Relaxed structures: TaWRu6

In TaWRu6, every Ru atom was replaced by Co, Cu or Rh. Each began in the structure of TaWRu6, and the atoms and the lattice relaxed within its symmetry.

TaWCo6 (P4/mmm), relaxed in r2SCAN (VASP):
{"group": "P4/mmm", "cell": {"a": 3.581, "c": 7.164}, "sites": [["Co", "1a", 0, 0, 0], ["Co", "1b", 0, 0, 0.5], ["Co", "4i", 0, 0.5, 0.256], ["Ta", "1c", 0.5, 0.5, 0], ["W", "1d", 0.5, 0.5, 0.5]]}

TaWCu6 (P4/mmm), unstable to distortion according to a learned potential, relaxed in PBEsol (VASP):
{"group": "P4/mmm", "cell": {"a": 4.486, "c": 5.218}, "sites": [["Cu", "1a", 0, 0, 0], ["Cu", "1b", 0, 0, 0.5], ["Cu", "4i", 0, 0.5, 0.2549], ["Ta", "1c", 0.5, 0.5, 0], ["W", "1d", 0.5, 0.5, 0.5]]}

TaWRh6 (P4/mmm), relaxed in r2SCAN (VASP) (doubtful):
{"group": "P4/mmm", "cell": {"a": 3.853, "c": 7.716}, "sites": [["Rh", "1a", 0, 0, 0], ["Rh", "1b", 0, 0, 0.5], ["Rh", "4i", 0, 0.5, 0.255], ["Ta", "1c", 0.5, 0.5, 0], ["W", "1d", 0.5, 0.5, 0.5]]}

TaWCo6 (P4/mmm), held on the lattice of TaWRu6, spin-polarized, relaxed in r2SCAN (VASP):
{"group": "P4/mmm", "cell": {"a": 3.859, "c": 7.721}, "sites": [["Co", "1a", 0, 0, 0], ["Co", "1b", 0, 0, 0.5], ["Co", "4i", 0, 0.5, 0.2572], ["Ta", "1c", 0.5, 0.5, 0], ["W", "1d", 0.5, 0.5, 0.5]]}

TaWCo6 (P4/mmm), held on the lattice of TaWRu6, spin-polarized, relaxed in PBEsol (VASP):
{"group": "P4/mmm", "cell": {"a": 3.838, "c": 7.674}, "sites": [["Co", "1a", 0, 0, 0], ["Co", "1b", 0, 0, 0.5], ["Co", "4i", 0, 0.5, 0.2616], ["Ta", "1c", 0.5, 0.5, 0], ["W", "1d", 0.5, 0.5, 0.5]]}
